Relaxed structures: Ti

Hydrostatic pressure was applied to Ti. The atoms and the lattice relaxed at each pressure.

Ti (P63/mmc), at 3 GPa, relaxed in PBEsol (our DFT code):
{"group": "P6_3/mmc", "cell": {"a": 2.878, "c": 4.551}, "sites": [["Ti", "2c", "1/3", "2/3", 0.25]]}

Ti (P63/mmc), at 3 GPa, relaxed in RPBE (VASP):
{"group": "P6_3/mmc", "cell": {"a": 2.937, "c": 4.651}, "sites": [["Ti", "2c", "1/3", "2/3", 0.25]]}

Ti (P63/mmc), at 3 GPa, relaxed in r2SCAN (our DFT code):
{"group": "P6_3/mmc", "cell": {"a": 2.911, "c": 4.602}, "sites": [["Ti", "2c", "1/3", "2/3", 0.25]]}

Ti (P63/mmc), at 6 GPa, relaxed in PBEsol (our DFT code):
{"group": "P6_3/mmc", "cell": {"a": 2.856, "c": 4.519}, "sites": [["Ti", "2c", "1/3", "2/3", 0.25]]}

Ti (P63/mmc), at 6 GPa, relaxed in RPBE (VASP):
{"group": "P6_3/mmc", "cell": {"a": 2.913, "c": 4.614}, "sites": [["Ti", "2c", "1/3", "2/3", 0.25]]}

Ti (P63/mmc), at 6 GPa, relaxed in r2SCAN (our DFT code):
{"group": "P6_3/mmc", "cell": {"a": 2.89, "c": 4.565}, "sites": [["Ti", "2c", "1/3", "2/3", 0.25]]}

Ti (P63/mmc), at 9 GPa, relaxed in PBEsol (our DFT code):
{"group": "P6_3/mmc", "cell": {"a": 2.836, "c": 4.49}, "sites": [["Ti", "2c", "1/3", "2/3", 0.25]]}

Ti (P63/mmc), at 9 GPa, relaxed in RPBE (VASP):
{"group": "P6_3/mmc", "cell": {"a": 2.891, "c": 4.578}, "sites": [["Ti", "2c", "1/3", "2/3", 0.25]]}

Ti (P63/mmc), at 9 GPa, relaxed in r2SCAN (our DFT code):
{"group": "P6_3/mmc", "cell": {"a": 2.871, "c": 4.529}, "sites": [["Ti", "2c", "1/3", "2/3", 0.25]]}

Ti (P63/mmc), at 12 GPa, relaxed in RPBE (VASP):
{"group": "P6_3/mmc", "cell": {"a": 2.871, "c": 4.548}, "sites": [["Ti", "2c", "1/3", "2/3", 0.25]]}
